Relaxed structures: MgZnO2

Hydrostatic pressure was applied to MgZnO2. The atoms and the lattice relaxed at each pressure.

MgZnO2 (R3m), relaxed in PBE (CP2K):
{"group": "R3m", "cell": {"a": 3.286, "c": 32.035}, "sites": [["Mg", "3a", 0, 0, 0.0001], ["Mg", "3a", 0, 0, 0.751], ["O", "3a", 0, 0, 0.1871], ["O", "3a", 0, 0, 0.4371], ["O", "3a", 0, 0, 0.6879], ["O", "3a", 0, 0, 0.9374], ["Zn", "3a", 0, 0, 0.2496], ["Zn", "3a", 0, 0, 0.4996]]}

MgZnO2 (R3m), at 2 GPa, relaxed in PBEsol (VASP):
{"group": "R3m", "cell": {"a": 3.216, "c": 31.363}, "sites": [["Mg", "3a", 0, 0, 0.0004], ["Mg", "3a", 0, 0, 0.7507], ["O", "3a", 0, 0, 0.1872], ["O", "3a", 0, 0, 0.4369], ["O", "3a", 0, 0, 0.6878], ["O", "3a", 0, 0, 0.9377], ["Zn", "3a", 0, 0, 0.2498], ["Zn", "3a", 0, 0, 0.4995]]}

MgZnO2 (R3m), at 2 GPa, relaxed in PBE (CP2K):
{"group": "R3m", "cell": {"a": 3.269, "c": 31.859}, "sites": [["Mg", "3a", 0, 0, 0.0002], ["Mg", "3a", 0, 0, 0.751], ["O", "3a", 0, 0, 0.1871], ["O", "3a", 0, 0, 0.4371], ["O", "3a", 0, 0, 0.6879], ["O", "3a", 0, 0, 0.9375], ["Zn", "3a", 0, 0, 0.2496], ["Zn", "3a", 0, 0, 0.4996]]}

MgZnO2 (R3m), at 4 GPa, relaxed in PBEsol (VASP):
{"group": "R3m", "cell": {"a": 3.201, "c": 31.215}, "sites": [["Mg", "3a", 0, 0, 0.0004], ["Mg", "3a", 0, 0, 0.7506], ["O", "3a", 0, 0, 0.1872], ["O", "3a", 0, 0, 0.4369], ["O", "3a", 0, 0, 0.6878], ["O", "3a", 0, 0, 0.9377], ["Zn", "3a", 0, 0, 0.2498], ["Zn", "3a", 0, 0, 0.4995]]}

MgZnO2 (R3m), at 4 GPa, relaxed in PBE (CP2K):
{"group": "R3m", "cell": {"a": 3.252, "c": 31.694}, "sites": [["Mg", "3a", 0, 0, 0.249], ["Mg", "3a", 0, 0, 0.9998], ["O", "3a", 0, 0, 0.0625], ["O", "3a", 0, 0, 0.3121], ["O", "3a", 0, 0, 0.563], ["O", "3a", 0, 0, 0.8129], ["Zn", "3a", 0, 0, 0.5004], ["Zn", "3a", 0, 0, 0.7503]]}

MgZnO2 (R3m), at 6 GPa, relaxed in PBEsol (VASP):
{"group": "R3m", "cell": {"a": 3.188, "c": 31.075}, "sites": [["Mg", "3a", 0, 0, 0.0004], ["Mg", "3a", 0, 0, 0.7506], ["O", "3a", 0, 0, 0.1872], ["O", "3a", 0, 0, 0.4368], ["O", "3a", 0, 0, 0.6878], ["O", "3a", 0, 0, 0.9378], ["Zn", "3a", 0, 0, 0.2499], ["Zn", "3a", 0, 0, 0.4995]]}

MgZnO2 (R3m), at 6 GPa, relaxed in PBE (CP2K):
{"group": "R3m", "cell": {"a": 3.237, "c": 31.54}, "sites": [["Mg", "3a", 0, 0, 0.0002], ["Mg", "3a", 0, 0, 0.751], ["O", "3a", 0, 0, 0.1871], ["O", "3a", 0, 0, 0.4369], ["O", "3a", 0, 0, 0.6879], ["O", "3a", 0, 0, 0.9376], ["Zn", "3a", 0, 0, 0.2497], ["Zn", "3a", 0, 0, 0.4996]]}

MgZnO2 (R3m), at 8 GPa, relaxed in PBEsol (VASP):
{"group": "R3m", "cell": {"a": 3.175, "c": 30.943}, "sites": [["Mg", "3a", 0, 0, 0.2494], ["Mg", "3a", 0, 0, 0.9996], ["O", "3a", 0, 0, 0.0622], ["O", "3a", 0, 0, 0.3122], ["O", "3a", 0, 0, 0.5633], ["O", "3a", 0, 0, 0.8128], ["Zn", "3a", 0, 0, 0.5005], ["Zn", "3a", 0, 0, 0.7501]]}

MgZnO2 (R3m), at 8 GPa, relaxed in PBE (CP2K):
{"group": "R3m", "cell": {"a": 3.222, "c": 31.393}, "sites": [["Mg", "3a", 0, 0, 0.249], ["Mg", "3a", 0, 0, 0.9998], ["O", "3a", 0, 0, 0.0624], ["O", "3a", 0, 0, 0.3121], ["O", "3a", 0, 0, 0.5631], ["O", "3a", 0, 0, 0.8129], ["Zn", "3a", 0, 0, 0.5005], ["Zn", "3a", 0, 0, 0.7502]]}
